Relaxed structures: Sc3Zn2In

The amount of Mg in Sc3Zn2In was varied, by putting it in place of one In atom in cells of 54 and 24 atoms. In each cell the atoms and the lattice relaxed.

Sc3Zn2In (P4/mmm), relaxed in r2SCAN+D3(BJ):
{"group": "P4/mmm", "cell": {"a": 3.31, "c": 10.578}, "sites": [["In", "1d", 0.5, 0.5, 0.5], ["Sc", "1a", 0, 0, 0], ["Sc", "2g", 0, 0, 0.311], ["Zn", "2h", 0.5, 0.5, 0.1507]]}

Mg substituting for In in Sc3Zn2In (P4/mmm), 11.1% Mg, relaxed in r2SCAN:
{"group": "P4/mmm", "cell": {"a": 10.027, "c": 10.604}, "sites": [["In", "4k", 0.3345, 0.3345, 0.5], ["In", "4m", 0, 0.3256, 0.5], ["Mg", "1b", 0, 0, 0.5], ["Sc", "1c", 0.5, 0.5, 0], ["Sc", "2h", 0.5, 0.5, 0.3098], ["Sc", "4j", 0.165, 0.165, 0], ["Sc", "4n", 0.167, 0.5, 0], ["Sc", "8r", 0.1684, 0.1684, 0.3107], ["Sc", "8t", 0.1662, 0.5, 0.3124], ["Zn", "2g", 0, 0, 0.1653], ["Zn", "8r", 0.3334, 0.3334, 0.1496], ["Zn", "8s", 0, 0.3342, 0.1506]]}

Mg substituting for In in Sc3Zn2In (P4/mmm), 11.1% Mg, relaxed in PBEsol:
{"group": "P4/mmm", "cell": {"a": 9.934, "c": 10.505}, "sites": [["In", "4k", 0.3345, 0.3345, 0.5], ["In", "4m", 0, 0.3266, 0.5], ["Mg", "1b", 0, 0, 0.5], ["Sc", "1c", 0.5, 0.5, 0], ["Sc", "2h", 0.5, 0.5, 0.3102], ["Sc", "4j", 0.1652, 0.1652, 0], ["Sc", "4n", 0.1668, 0.5, 0], ["Sc", "8r", 0.1683, 0.1683, 0.3111], ["Sc", "8t", 0.1663, 0.5, 0.3125], ["Zn", "2g", 0, 0, 0.1656], ["Zn", "8r", 0.3334, 0.3334, 0.1503], ["Zn", "8s", 0, 0.3341, 0.1514]]}

Mg substituting for In in Sc3Zn2In (P4/mmm), 11.1% Mg, relaxed in r2SCAN+D3(BJ):
{"group": "P4/mmm", "cell": {"a": 9.957, "c": 10.531}, "sites": [["In", "4k", 0.3346, 0.3346, 0.5], ["In", "4m", 0, 0.326, 0.5], ["Mg", "1b", 0, 0, 0.5], ["Sc", "1c", 0.5, 0.5, 0], ["Sc", "2h", 0.5, 0.5, 0.3097], ["Sc", "4j", 0.1649, 0.1649, 0], ["Sc", "4n", 0.1669, 0.5, 0], ["Sc", "8r", 0.1683, 0.1683, 0.3109], ["Sc", "8t", 0.1663, 0.5, 0.3124], ["Zn", "2g", 0, 0, 0.1653], ["Zn", "8r", 0.3333, 0.3333, 0.1496], ["Zn", "8s", 0, 0.3341, 0.1508]]}

Mg substituting for In in Sc3Zn2In (P4/mmm), 11.1% Mg, relaxed in HSE06:
{"group": "P4/mmm", "cell": {"a": 10.082, "c": 10.635}, "sites": [["In", "4k", 0.3343, 0.3343, 0.5], ["In", "4m", 0, 0.3257, 0.5], ["Mg", "1b", 0, 0, 0.5], ["Sc", "1c", 0.5, 0.5, 0], ["Sc", "2h", 0.5, 0.5, 0.3116], ["Sc", "4j", 0.1656, 0.1656, 0], ["Sc", "4n", 0.1672, 0.5, 0], ["Sc", "8r", 0.168, 0.168, 0.3122], ["Sc", "8t", 0.1663, 0.5, 0.314], ["Zn", "2g", 0, 0, 0.1647], ["Zn", "8r", 0.3335, 0.3335, 0.1505], ["Zn", "8s", 0, 0.3341, 0.1509]]}

Mg substituting for In in Sc3Zn2In (P4/mmm), 25% Mg, relaxed in r2SCAN:
{"group": "I4/mmm", "cell": {"a": 6.668, "c": 21.342}, "sites": [["In", "2b", 0, 0, 0.5], ["In", "4c", 0, 0.5, 0], ["Mg", "2a", 0, 0, 0], ["Sc", "8f", 0.25, 0.25, 0.25], ["Sc", "16m", 0.2494, 0.2494, 0.4048], ["Zn", "4e", 0, 0, 0.1714], ["Zn", "4e", 0, 0, 0.3252], ["Zn", "8g", 0, 0.5, 0.1749]]}

Mg substituting for In in Sc3Zn2In (P4/mmm), 25% Mg, relaxed in PBEsol:
{"group": "I4/mmm", "cell": {"a": 6.609, "c": 21.121}, "sites": [["In", "2b", 0, 0, 0.5], ["In", "4c", 0, 0.5, 0], ["Mg", "2a", 0, 0, 0], ["Sc", "8f", 0.25, 0.25, 0.25], ["Sc", "16m", 0.2494, 0.2494, 0.405], ["Zn", "4e", 0, 0, 0.171], ["Zn", "4e", 0, 0, 0.3256], ["Zn", "8g", 0, 0.5, 0.1746]]}

Mg substituting for In in Sc3Zn2In (P4/mmm), 25% Mg, relaxed in r2SCAN+D3(BJ):
{"group": "I4/mmm", "cell": {"a": 6.622, "c": 21.189}, "sites": [["In", "2b", 0, 0, 0.5], ["In", "4c", 0, 0.5, 0], ["Mg", "2a", 0, 0, 0], ["Sc", "8f", 0.25, 0.25, 0.25], ["Sc", "16m", 0.2495, 0.2495, 0.4049], ["Zn", "4e", 0, 0, 0.1714], ["Zn", "4e", 0, 0, 0.3253], ["Zn", "8g", 0, 0.5, 0.1748]]}

Mg substituting for In in Sc3Zn2In (P4/mmm), 25% Mg, relaxed in HSE06:
{"group": "I4/mmm", "cell": {"a": 6.697, "c": 21.452}, "sites": [["In", "2b", 0, 0, 0.5], ["In", "4c", 0, 0.5, 0], ["Mg", "2a", 0, 0, 0], ["Sc", "8f", 0.25, 0.25, 0.25], ["Sc", "16m", 0.2498, 0.2498, 0.4054], ["Zn", "4e", 0, 0, 0.1717], ["Zn", "4e", 0, 0, 0.3254], ["Zn", "8g", 0, 0.5, 0.1747]]}
